Relaxed structures: SnSi2Ge3

Films of SnSi2Ge3 with (11-20) faces were cut to different thicknesses. Hydrogen caps every broken bond. Indices refer to the conventional cell of the ordered crystal (P3m1). On the cubic axes of the simpler crystal in which Si and Sn aren't told apart, (11-20) is of the type {110}. The in-plane lattice was held at the bulk's, and all atoms relaxed.

The (11-20) surface of SnSi2Ge3 (P3m1), 4.1 Å film, hydrogen-capped, relaxed in PBEsol (GPAW):
24
Lattice="9.9677 0 0 0 7.0235 0 0 0 17.8048" pbc="T T F"
H 0.521 2.552 6.438
H 6.806 4.111 6.649
H 0.484 6.731 6.619
H 7.047 0.507 6.746
H 3.65 1.88 6.718
H 3.928 5.287 6.679
Sn 0.015 3.468 7.81
Ge 0.977 5.885 7.836
Si 3.362 5.916 7.926
Ge 4.161 1.155 8.006
Si 6.557 1.196 7.995
Ge 7.369 3.452 7.95
Ge 4.161 4.667 9.799
Si 6.557 4.708 9.81
Si 3.362 2.405 9.878
Ge 7.369 6.963 9.855
Ge 0.977 2.373 9.969
Sn 0.015 6.98 9.995
H 3.928 1.775 11.126
H 7.047 4.019 11.058
H 3.65 5.392 11.086
H 6.806 0.599 11.156
H 0.484 3.219 11.186
H 0.521 6.063 11.367

The (11-20) surface of SnSi2Ge3 (P3m1), 6.1 Å film, hydrogen-capped, relaxed in PBEsol (GPAW):
30
Lattice="9.9677 0 0 0 7.0235 0 0 0 19.8325" pbc="T T F"
H 0.419 2.527 6.39
H 0.59 6.746 6.537
H 3.648 1.836 6.714
H 6.718 4.139 6.72
H 7.059 0.547 6.757
H 4.018 5.247 6.762
Sn 9.944 3.491 7.755
Ge 1.012 5.871 7.763
Ge 4.162 1.149 8.024
Si 6.559 1.2 8.023
Ge 7.331 3.48 8.002
Si 3.395 5.888 7.978
Ge 0.945 2.401 9.916
Si 3.342 2.375 9.916
Ge 4.14 4.673 9.916
Si 6.56 4.706 9.916
Sn 0.045 6.985 9.916
Ge 7.374 6.994 9.916
Ge 4.162 1.149 11.809
Si 6.559 1.2 11.81
Ge 7.331 3.48 11.831
Si 3.395 5.888 11.855
Sn 9.944 3.491 12.078
Ge 1.012 5.871 12.069
H 7.059 0.547 13.075
H 3.648 1.836 13.118
H 6.718 4.139 13.112
H 4.018 5.247 13.071
H 0.59 6.746 13.295
H 0.419 2.527 13.442

The (11-20) surface of SnSi2Ge3 (P3m1), 8.1 Å film, hydrogen-capped, relaxed in PBEsol (GPAW):
36
Lattice="9.9677 0 0 0 7.0235 0 0 0 21.8602" pbc="T T F"
H 0.356 2.538 6.317
H 0.648 6.747 6.486
H 3.629 1.835 6.75
H 7.086 0.543 6.795
H 6.688 4.144 6.757
H 4.046 5.237 6.794
Sn 9.939 3.497 7.704
Ge 1.022 5.868 7.725
Ge 4.169 1.14 8.046
Si 6.559 1.204 8.047
Ge 7.328 3.487 8.028
Si 3.402 5.878 8.002
Ge 0.965 2.385 9.845
Si 3.359 2.359 9.947
Sn 0.021 6.996 9.859
Ge 4.139 4.673 9.958
Si 6.565 4.698 9.961
Ge 7.351 7.006 9.956
Ge 4.139 1.161 11.902
Si 6.565 1.187 11.9
Ge 7.351 3.494 11.904
Si 3.359 5.87 11.913
Sn 0.021 3.484 12.001
Ge 0.965 5.897 12.015
Ge 4.169 4.652 13.814
Si 6.559 4.715 13.813
Ge 7.328 6.999 13.832
Si 3.402 2.366 13.858
Ge 1.022 2.356 14.135
Sn 9.939 7.008 14.156
H 6.688 0.632 15.103
H 4.046 1.726 15.066
H 7.086 4.055 15.065
H 3.629 5.347 15.11
H 0.648 3.235 15.375
H 0.356 6.05 15.543
